Relaxed structures: La3IrPt2

Films of La3IrPt2 with (100) faces were cut to different thicknesses. Each has the bulk's composition, and bare surfaces. Indices refer to the conventional cell of the ordered crystal (C2/m). On the hexagonal axes of the simpler crystal in which Ir and Pt aren't told apart, (100) is of the type {10-12}. The in-plane lattice was held at the bulk's, and all atoms relaxed.

La3IrPt2 (C2/m), relaxed in PBEsol:
{"group": "C2/m", "cell": {"a": 13.731, "b": 4.556, "c": 9.682, "beta": 90.69}, "sites": [["Ir", "2a", 0, 0, 0], ["Ir", "2d", 0, 0.5, 0.5], ["La", "4i", 0.0277, 0, 0.308], ["La", "4i", 0.1343, 0.5, 0.029], ["La", "4i", 0.1896, 0.5, 0.6374], ["Pt", "4i", 0.1664, 0, 0.834], ["Pt", "4i", 0.1682, 0.5, 0.3339]]}

The (100) surface of La3IrPt2 (C2/m), 6.9 Å film, relaxed in r2SCAN:
12
Lattice="4.5983 0 0 0 9.8024 0 0 0 18.2082" pbc="T T F"
La 0 3.849 6.562
Pt 0 6.839 6.723
Pt 2.299 1.936 6.982
La 0 9.705 7.197
La 2.299 6.759 8.496
Ir 0 4.817 9.104
Ir 2.299 9.718 9.104
La 2.299 2.874 9.712
La 0 9.73 11.011
Pt 2.299 7.697 11.226
Pt 0 2.795 11.485
La 0 5.784 11.647

The (100) surface of La3IrPt2 (C2/m), 6.9 Å film, relaxed in PBEsol:
12
Lattice="4.5558 0 0 0 9.6822 0 0 0 18.2082" pbc="T T F"
La 0 3.729 6.559
Pt 0 6.646 6.862
Pt 2.278 1.86 6.963
La 0 9.546 7.225
La 2.278 6.664 8.569
Ir 0 4.758 9.104
Ir 2.278 9.599 9.104
La 2.278 2.851 9.639
La 0 9.652 10.983
Pt 2.278 7.655 11.245
Pt 0 2.869 11.346
La 0 5.787 11.649

The (100) surface of La3IrPt2 (C2/m), 13.7 Å film, relaxed in r2SCAN:
24
Lattice="4.5983 0 0 0 9.8024 0 0 0 25.0738" pbc="T T F"
La 0 3.696 6.489
Pt 2.299 1.806 6.882
Pt 0 6.612 6.892
La 0 9.588 7.123
La 2.299 6.762 8.587
Ir 2.299 9.716 9.046
Ir 0 4.782 9.124
La 2.299 2.949 9.486
La 0 0.155 10.914
Pt 0 3.137 11.444
Pt 2.299 8.067 11.358
La 0 6.129 11.676
La 2.299 3.42 13.398
Pt 2.299 6.412 13.63
Pt 0 1.482 13.716
La 2.299 9.394 14.16
La 0 6.6 15.588
Ir 2.299 4.767 15.95
Ir 0 9.635 16.028
La 0 2.787 16.487
La 2.299 9.763 17.951
Pt 2.299 2.937 18.182
Pt 0 7.743 18.192
La 2.299 5.853 18.585

The (100) surface of La3IrPt2 (C2/m), 13.7 Å film, relaxed in PBEsol:
24
Lattice="4.5558 0 0 0 9.6822 0 0 0 25.0738" pbc="T T F"
La 0 3.609 6.564
Pt 2.278 1.747 6.942
Pt 0 6.494 6.959
La 0 9.439 7.203
La 2.278 6.646 8.65
Ir 2.278 9.577 9.092
Ir 0 4.707 9.167
La 2.278 2.888 9.525
La 0 0.145 10.941
Pt 2.278 7.962 11.375
Pt 0 3.093 11.451
La 0 6.053 11.696
La 2.278 3.379 13.377
Pt 2.278 6.339 13.623
Pt 0 1.47 13.699
La 2.278 9.287 14.132
La 0 6.544 15.549
Ir 2.278 4.725 15.907
Ir 0 9.537 15.982
La 0 2.786 16.424
La 2.278 9.675 17.87
Pt 2.278 2.938 18.115
Pt 0 7.685 18.132
La 2.278 5.823 18.509

The (100) surface of La3IrPt2 (C2/m), 20.6 Å film, relaxed in r2SCAN:
36
Lattice="4.5983 0 0 0 9.8024 0 0 0 31.9394" pbc="T T F"
La 0 3.77 6.445
Pt 2.299 1.862 6.815
Pt 0 6.687 6.823
La 0 9.645 7.068
La 2.299 6.796 8.535
Ir 2.299 9.754 8.995
Ir 0 4.814 9.073
La 2.299 2.969 9.436
La 0 0.168 10.856
Pt 2.299 8.069 11.311
Pt 0 3.149 11.394
La 0 6.132 11.646
La 2.299 3.407 13.366
Pt 2.299 6.386 13.616
Pt 0 1.478 13.666
La 2.299 9.364 14.101
La 0 6.616 15.568
Ir 2.299 4.732 15.97
Ir 0 9.633 15.97
La 0 2.848 16.372
La 2.299 0.1 17.838
Pt 2.299 3.079 18.324
Pt 0 7.987 18.274
La 2.299 6.058 18.574
La 0 3.333 20.293
Pt 0 6.316 20.545
Pt 2.299 1.395 20.628
La 0 9.297 21.084
La 2.299 6.495 22.504
Ir 0 4.651 22.867
Ir 2.299 9.513 22.944
La 2.299 2.668 23.404
La 0 9.622 24.872
Pt 0 2.777 25.116
Pt 2.299 7.603 25.124
La 0 5.695 25.494

The (100) surface of La3IrPt2 (C2/m), 20.6 Å film, relaxed in PBEsol:
36
Lattice="4.5558 0 0 0 9.6822 0 0 0 31.9394" pbc="T T F"
La 0 3.641 6.56
Pt 2.278 1.767 6.922
Pt 0 6.528 6.944
La 0 9.463 7.195
La 2.278 6.652 8.645
Ir 2.278 9.587 9.087
Ir 0 4.713 9.159
La 2.278 2.885 9.519
La 0 0.132 10.931
Pt 0 3.084 11.442
Pt 2.278 7.941 11.375
La 0 6.033 11.715
La 2.278 3.348 13.387
Pt 0 1.446 13.688
Pt 2.278 6.295 13.653
La 2.278 9.238 14.124
La 0 6.535 15.583
Ir 2.278 4.674 15.97
Ir 0 9.515 15.97
La 0 2.814 16.356
La 2.278 0.11 17.815
Pt 2.278 3.054 18.286
Pt 0 7.903 18.252
La 2.278 6.001 18.552
La 0 3.316 20.224
Pt 0 6.264 20.497
Pt 2.278 1.408 20.565
La 0 9.217 21.008
La 2.278 6.464 22.42
Ir 0 4.636 22.781
Ir 2.278 9.444 22.852
La 2.278 2.697 23.294
La 0 9.567 24.744
Pt 0 2.821 24.995
Pt 2.278 7.581 25.018
La 0 5.707 25.38
